YBi2Pb (P4/mmm)

This crystal was modelled from LaPb3 (Pm-3m) by replacing 66.7% of the Pb by Bi in an ordered pattern, then replacing La by Y.

VASP relaxed the cell in PBEsol, with PBE PAW potentials (Y_sv, Pb_d, Bi_d), a 520 eV cutoff, Gaussian smearing of 0.1 eV. A copy was also relaxed with the machine-learned potential PET-OMat-S.

Computing times, on virtual CPUs of a shared AMD EPYC server
Method | k-points | One run
PBEsol (VASP) | 7×7×7 | 87 s on 1 CPU
PET-OMat-S | n/a | under 1 s on 1 CPU
One run is the wall time to compute the 4-atom cell from scratch, at fixed geometry with those k-points, plus any analysis of its bands, orbitals and charges, which differs between methods.

A machine-learned potential finds that this structure, once disturbed, distorts and gains at least 6 meV per atom. PBEsol: This metal's shear constants change too much with the k-mesh or smearing to give. The Fermi velocity is from interpolated bands, which at times puts it 10 to 20% too low. The density of states is a broadened average over interpolated bands, and can be 20% or more from the value at the Fermi level itself.

data_YBi2Pb
_symmetry_space_group_name_H-M 'P4/mmm'
_symmetry_Int_Tables_number 123
_cell_length_a 5.133
_cell_length_b 5.133
_cell_length_c 4.352
_cell_angle_alpha 90
_cell_angle_beta 90
_cell_angle_gamma 90
loop_
_atom_site_label
_atom_site_fract_x
_atom_site_fract_y
_atom_site_fract_z
Y1 0 0 0
Bi1 0 0.5 0.5
Pb1 0.5 0.5 0

Property | PBEsol | PET-OMat-S
Formation energy (eV/atom) | −0.404 | −0.339
Volume per atom (Å³) | 28.67 | 30.36
Bulk modulus (GPa) | n/a | 48
Density of states at E_F (states/eV per atom) | 0.56 | n/a
Highest phonon at Γ (cm⁻¹) | 107 | 93
Mean Fermi velocity (10⁵ m/s) | 7.2 | n/a

It has no band gap in PBEsol, and the states at the Fermi level are mainly Bi p and Y d. Local-orbital BLYP in the program SIESTA disagrees on the volume per atom, giving 32.89 Å³.

At 0 K, PET-OMat-S finds a vibration that is very soft or unstable.